Relaxed structures: Cd2Zn5STe6

The amount of Ga in Cd2Zn5STe6 was varied, by putting it in place of one Zn atom (site 2 of 5) in cells of 42 and 14 atoms. In each cell the atoms and the lattice relaxed.

Ga substituting for Zn (site 2 of 5) in Cd2Zn5STe6 (R3m), 6.67% Ga, spin-polarized, relaxed in PBE (Quantum ESPRESSO):
42
Lattice="-6.6033 -3.8124 0 -0.0002 -7.6244 0 2.201 1.2708 25.1667" pbc="T T T"
Te -2.201 -6.351 0.573
Te -4.4 -2.543 0.573
Te -0.002 -2.543 0.572
Zn -2.201 -8.893 1.445
Zn -4.404 -5.084 1.445
Zn 0.002 -5.084 1.445
Te -4.405 -5.084 4.111
Te 0.001 -5.081 4.111
Te -2.199 -1.271 4.111
Cd -4.4 -7.626 5.287
Cd 0 -7.622 5.287
Cd -2.204 -3.814 5.285
Te -4.396 -7.628 8.115
Te 0 -7.617 8.115
Te -2.207 -3.816 8.113
Cd -2.201 -6.353 9.309
Cd -4.402 -2.542 9.309
Cd 0 -2.542 9.278
Te -2.201 -6.354 12.142
Te -4.402 -2.542 12.142
Te 0 -2.542 12.111
Zn -4.412 -5.089 13.015
Zn 0 -5.072 13.015
Zn -2.192 -1.276 13.015
Te -4.427 -5.098 15.679
Te -0.001 -5.055 15.679
Te -2.177 -1.285 15.679
Zn -4.369 -7.644 16.577
Zn -0.001 -7.586 16.577
Zn -2.236 -3.832 16.577
S -4.228 -7.726 18.922
S 0 -7.423 18.922
S -2.376 -3.913 18.922
Ga 0 -2.541 19.404
Zn -2.201 -6.354 19.494
Zn -4.402 -2.542 19.494
Te -2.201 -6.354 22.184
Te -4.402 -2.542 22.184
Te 0 -2.542 22.211
Zn -2.219 -8.885 23.064
Zn -4.385 -5.073 23.063
Zn 0 -5.103 23.064

Ga substituting for Zn (site 2 of 5) in Cd2Zn5STe6 (R3m), 20% Ga, spin-polarized, relaxed in PBE (Quantum ESPRESSO):
14
Lattice="2.2193 3.8439 0 -2.2193 3.8439 0 0 -2.5626 25.0121" pbc="T T T"
Te 0 5.125 0.58
Zn 0 2.563 1.439
Te 0 2.563 4.106
Cd 0 0 5.248
Te 0 0 8.083
Cd 0 5.125 9.23
Te 0 5.125 12.073
Zn 0 2.563 12.929
Te 0 2.563 15.605
Zn 0 0 16.472
S 0 0 18.839
Ga 0 5.125 19.258
Te 0 5.125 22.055
Zn 0 2.563 22.915
